Crystal record: BaZrO2 (R3m)

This crystal was built from BaHfO2 (R3m; itself made from GdO by substitution) by replacing Hf by Zr.

Structure relaxed by PBE in the program VASP. Relaxed separately: the machine-learned potential SevenNet-0.

Computing times, on virtual CPUs of a shared server
Method | k-points | One run
PBE (VASP) | 11×11×11 | 2.2 min on 1 CPU
SevenNet-0 | n/a | under 1 s on 1 CPU
One run is the wall time to compute the 4-atom cell from scratch, at fixed geometry with those k-points, plus any analysis of its bands, orbitals and charges, which differs between methods.

A machine-learned potential finds that this structure, once disturbed, distorts and gains at least 67 meV per atom.

Band gap (eV): PBE gives 0.03
Formation energy (eV/atom): PBE gives −2.285, SevenNet-0 gives −2.379
Volume per atom (Å³): PBE gives 21.00, SevenNet-0 gives 21.03
Bulk modulus (GPa): SevenNet-0 gives 85

At 0 K, SevenNet-0 finds no imaginary vibration in a supercell of 16 atoms.

The crystal is trigonal (R3m). Its primitive cell in fractional coordinates:
a, b, c = 3.745, 3.745, 7.246 Å; α, β, γ = 104.97°, 104.97°, 60°
O 0.8358 0.8358 0.5074
O 0.4082 0.4082 0.2246
Ba 0.0028 0.0028 0.0084
Zr 0.5032 0.5032 0.5096